Relaxed structures: LaScGa2

Films of LaScGa2 with (110) faces were cut to different thicknesses. Each has the bulk's composition, and bare surfaces. The in-plane lattice was held at the bulk's, and all atoms relaxed.

The (110) surface of LaScGa2 (Fm-3m), 5.0 Å film, relaxed in r2SCAN:
8
Lattice="5.0534 0 0 0 7.1466 0 0 0 15.4949" pbc="T T F"
La 2.527 3.573 5.894
Ga 0 1.313 6.459
Ga 0 5.833 6.459
Sc 2.527 0 7.173
Sc 0 3.573 8.322
Ga 2.527 2.26 9.035
Ga 2.527 4.887 9.035
La 0 0 9.601

The (110) surface of LaScGa2 (Fm-3m), 5.0 Å film, relaxed in PBEsol:
8
Lattice="4.9898 0 0 0 7.0567 0 0 0 15.4949" pbc="T T F"
La 2.495 3.528 5.987
Ga 0 1.498 6.657
Ga 0 5.558 6.657
Sc 2.495 0 6.758
Sc 0 3.528 8.737
Ga 2.495 2.03 8.838
Ga 2.495 5.027 8.838
La 0 0 9.508

The (110) surface of LaScGa2 (Fm-3m), 7.5 Å film, relaxed in r2SCAN:
12
Lattice="5.0534 0 0 0 7.1466 0 0 0 17.9898" pbc="T T F"
Ga 0 1.439 6.219
La 2.527 3.573 6.177
Ga 0 5.708 6.219
Sc 2.527 0 6.828
La 0 0 8.995
Ga 2.527 2.088 8.995
Sc 0 3.573 8.995
Ga 2.527 5.059 8.995
Sc 2.527 0 11.162
Ga 0 1.439 11.771
La 2.527 3.573 11.812
Ga 0 5.708 11.771

The (110) surface of LaScGa2 (Fm-3m), 7.5 Å film, relaxed in PBEsol:
12
Lattice="4.9898 0 0 0 7.0567 0 0 0 17.9898" pbc="T T F"
La 2.495 3.528 6.227
Ga 0 1.588 6.397
Ga 0 5.468 6.397
Sc 2.495 0 6.885
La 0 0 8.995
Ga 2.495 2.044 8.995
Sc 0 3.528 8.995
Ga 2.495 5.013 8.995
Sc 2.495 0 11.104
Ga 0 1.588 11.593
Ga 0 5.468 11.593
La 2.495 3.528 11.762

The (110) surface of LaScGa2 (Fm-3m), 10.0 Å film, relaxed in r2SCAN:
16
Lattice="5.0534 0 0 0 7.1466 0 0 0 20.4847" pbc="T T F"
La 2.527 3.573 6.27
Sc 2.527 0 6.36
Ga 0 1.466 6.496
Ga 0 5.68 6.496
Ga 2.527 1.707 8.733
Ga 2.527 5.44 8.733
Sc 0 3.573 8.861
La 0 0 9.334
La 2.527 3.573 11.151
Sc 2.527 0 11.624
Ga 0 1.866 11.752
Ga 0 5.28 11.752
Ga 2.527 2.107 13.988
Ga 2.527 5.04 13.988
Sc 0 3.573 14.125
La 0 0 14.215

The (110) surface of LaScGa2 (Fm-3m), 10.0 Å film, relaxed in PBEsol:
16
Lattice="4.9898 0 0 0 7.0567 0 0 0 20.4847" pbc="T T F"
La 2.495 3.528 6.302
Sc 2.495 0 6.364
Ga 0 1.479 6.596
Ga 0 5.577 6.596
Ga 2.495 1.669 8.722
Ga 2.495 5.387 8.722
Sc 0 3.528 8.902
La 0 0 9.369
La 2.495 3.528 11.116
Sc 2.495 0 11.583
Ga 0 1.859 11.762
Ga 0 5.198 11.762
Ga 2.495 2.049 13.888
Ga 2.495 5.008 13.888
Sc 0 3.528 14.121
La 0 0 14.183

The (110) surface of LaScGa2 (Fm-3m), 12.5 Å film, relaxed in r2SCAN:
20
Lattice="5.0534 0 0 0 7.1466 0 0 0 22.9796" pbc="T T F"
La 2.527 3.573 6.222
Ga 0 1.476 6.374
Ga 0 5.671 6.374
Sc 2.527 0 6.519
Ga 2.527 1.853 8.866
Sc 0 3.573 8.857
Ga 2.527 5.293 8.866
La 0 0 9.168
Sc 2.527 0 11.49
Ga 0 1.914 11.49
La 2.527 3.573 11.49
Ga 0 5.232 11.49
La 0 0 13.812
Ga 2.527 1.853 14.114
Sc 0 3.573 14.123
Ga 2.527 5.293 14.114
Sc 2.527 0 16.46
Ga 0 1.476 16.606
Ga 0 5.671 16.606
La 2.527 3.573 16.757

The (110) surface of LaScGa2 (Fm-3m), 12.5 Å film, relaxed in PBEsol:
20
Lattice="4.9898 0 0 0 7.0567 0 0 0 22.9796" pbc="T T F"
La 2.495 3.528 6.287
Ga 0 1.51 6.491
Ga 0 5.547 6.491
Sc 2.495 0 6.557
Ga 2.495 1.824 8.894
Sc 0 3.528 8.898
Ga 2.495 5.233 8.894
La 0 0 9.199
Sc 2.495 0 11.49
Ga 0 1.894 11.49
La 2.495 3.528 11.49
Ga 0 5.163 11.49
La 0 0 13.781
Ga 2.495 1.824 14.086
Sc 0 3.528 14.081
Ga 2.495 5.233 14.086
Sc 2.495 0 16.423
Ga 0 1.51 16.489
Ga 0 5.547 16.489
La 2.495 3.528 16.693
